Crystal record: Rh4AgLi (Pmmm)

Rh4AgLi was built from Pd4AgZn (Pmmm) by replacing Zn by Li, then replacing Pd by Rh.

r2SCAN: meta-GGA DFT (our DFT code), gave the structure
HSE06: hybrid DFT (our DFT code), relaxed for itself
PBEsol: plane-wave DFT (our DFT code), relaxed for itself
SevenNet-l3i5: machine-learned potential, relaxed for itself

Computing times, on virtual CPUs of a shared AMD EPYC server
Method | k-points | One run
r2SCAN (our DFT code) | 14×10×5 | 73 s on 1 CPU
PBEsol (our DFT code) | 14×10×5 | 53 s on 1 CPU
revTPSS (VASP) | 14×10×5 | not given
HSE06 (our DFT code) | 11×8×4 | 58 s on 4 CPUs
SevenNet-l3i5 | n/a | under 1 s on 1 CPU
PBEsol+DMFT (w2dynamics) | 12×10×4 | not given
One run is the wall time to compute the 6-atom cell from scratch, at fixed geometry with those k-points, plus any analysis of its bands, orbitals and charges, which differs between methods. DMFT's k-points and times are for primitive cells, which can have fewer atoms, and one run covers its bands and all the iterations of its loop.

HSE06 tends to make a metal's bands too wide and its moments too large, so a GGA is often nearer to measurement. The density of states is a broadened average over interpolated bands, and can be 20% or more from the value at the Fermi level itself.

The crystal is orthorhombic (Pmmm). Its primitive cell in fractional coordinates:
a, b, c = 2.722, 3.799, 8.129 Å; α, β, γ = 90°, 90°, 90°
Li 0.5 0.5 0.5
Rh 0 0 0.3435
Rh 0 0 0.6565
Rh 0.5 0.5 0.1982
Rh 0.5 0.5 0.8018
Ag 0 0 0

Property | Method and value
Formation energy (eV/atom) | r2SCAN gives 0.086, HSE06 gives 0.085, PBEsol gives 0.110, SevenNet-l3i5 gives 0.022
Volume per atom (Å³) | r2SCAN gives 14.01, HSE06 gives 13.91, PBEsol gives 13.70, SevenNet-l3i5 gives 14.53
Bulk modulus (GPa) | PBEsol gives 189, SevenNet-l3i5 gives 189
Density of states at E_F (states/eV per atom) | r2SCAN gives 1.11, HSE06 gives 0.65, PBEsol gives 1.18
Shear modulus (GPa) | PBEsol gives 83, SevenNet-l3i5 gives 43
Debye temperature from elasticity (K) | PBEsol gives 389, SevenNet-l3i5 gives 286
Highest phonon at Γ (cm⁻¹) | r2SCAN gives 524, HSE06 gives 541, PBEsol gives 529, SevenNet-l3i5 gives 473

It has no band gap in r2SCAN, and the states at the Fermi level are mainly Rh d. It has none in HSE06 either. Dynamical mean-field theory (PBEsol+DMFT in w2dynamics; U = 4.5 eV and J = 0.67 eV on Rh d) describes the paramagnet at 600 K. Such results depend on U and J. The paramagnet is a Fermi liquid. It has a mass enhancement of 1.3 and no large unscreened d moment.

At 0 K, r2SCAN finds no imaginary vibration at the zone centre, though SevenNet-l3i5 finds it unstable, with imaginary vibration in a supercell of 48 atoms (down to 34i cm⁻¹). In r2SCAN it is unstable against its elements.